Relaxed structures: Al2Se3

In Al2Se3, one Se atom in 18 (site 1 of 3) was replaced by As, Te or I. All runs used one cell of 30 atoms, in which the atoms and the lattice relaxed.

As substituting for Se (site 1 of 3) in Al2Se3 (Cc), 1 in 18, spin-polarized, relaxed in PBEsol (VASP):
30
Lattice="-3.7462 -0.0225 6.2419 7.9281 0.0065 6.2812 5.8621 10.0807 -0.0016" pbc="T T T"
Al 3.971 7.366 2.327
Al 2.066 3.811 2.405
Se 1.959 6.172 3.039
Se 0.022 2.694 3.09
Se 5.868 6.044 3.093
Se 7.804 9.563 3.062
Se 4.003 2.806 3.209
Se 4.02 9.517 3.194
Al 7.907 2.705 5.504
Al 0.197 2.878 5.532
Al 2.11 6.052 5.46
Al 7.984 9.383 5.502
Al 11.889 9.638 5.538
Al 6.079 6.259 5.55
Se 0.085 0.513 6.157
Se 4.004 0.715 6.208
Se 5.878 3.879 6.19
Se 9.822 4.022 6.249
Se 11.762 7.273 6.179
Se 4.008 7.382 6.204
Se 7.974 0.545 6.346
Se 2.123 3.904 6.343
As 8.146 7.154 6.382
Al 4.17 0.463 8.637
Al 0.208 0.633 8.577
Al 6.042 4.01 8.611
Al 4.121 7.193 8.635
Se 4.032 2.82 9.317
Se 7.991 9.407 9.322
Se 6.079 6.202 9.455

Te substituting for Se (site 1 of 3) in Al2Se3 (Cc), 1 in 18, relaxed in PBEsol (VASP):
30
Lattice="-3.7769 -0.0116 6.2887 7.9539 0.0122 6.3046 5.8859 10.1352 0.0015" pbc="T T T"
Al 3.984 7.404 2.338
Al 2.073 3.817 2.419
Se 7.861 9.6 3.015
Se 0.02 2.712 3.112
Se 5.889 6.086 3.094
Se 1.996 6.18 3.08
Se 3.992 2.789 3.241
Se 4.015 9.549 3.228
Al 8.019 9.59 5.447
Al 7.954 2.729 5.506
Al 2.092 6.102 5.511
Al 5.993 6.24 5.538
Al 0.17 2.941 5.551
Al 11.944 9.725 5.585
Se 0.088 0.575 6.172
Se 5.905 3.878 6.198
Se 11.817 7.347 6.208
Se 4.032 0.742 6.275
Se 9.853 4.053 6.284
Se 3.998 7.405 6.276
Se 8.003 0.582 6.391
Se 2.091 3.952 6.39
Te 8.099 7.286 6.469
Al 0.217 0.644 8.606
Al 6.057 4.014 8.629
Al 4.159 0.455 8.714
Al 4.173 7.197 8.725
Se 4.053 2.818 9.362
Se 8.003 9.484 9.432
Se 6.088 6.149 9.541

I substituting for Se (site 1 of 3) in Al2Se3 (Cc), 1 in 18, relaxed in PBEsol (VASP):
30
Lattice="-3.7908 0.02 6.3588 7.937 0.029 6.3471 5.8716 10.083 0.0311" pbc="T T T"
Al 3.97 7.366 2.372
Al 2.052 3.805 2.471
Se 7.829 9.54 3.048
Se 5.885 6.024 3.091
Se 1.953 6.174 3.108
Se 0.006 2.7 3.196
Se 3.994 2.817 3.296
Se 4.05 9.494 3.3
Al 2.045 6.088 5.549
Al 5.843 6.1 5.523
Al 7.981 9.797 5.463
Al 7.951 2.69 5.592
Al 0.151 2.948 5.64
Al 11.945 9.681 5.659
Se 0.006 0.588 6.306
Se 5.897 3.813 6.335
Se 11.768 7.311 6.276
Se 3.968 7.397 6.297
Se 8.066 0.52 6.411
Se 4.083 0.764 6.402
Se 2.097 3.942 6.448
Se 9.826 4.047 6.368
I 8.004 7.329 6.438
Al 0.184 0.704 8.734
Al 4.133 7.192 8.747
Al 4.19 0.508 8.846
Al 6.027 4.022 8.771
Se 4.016 2.859 9.523
Se 6.087 6.213 9.569
Se 7.984 9.502 9.561
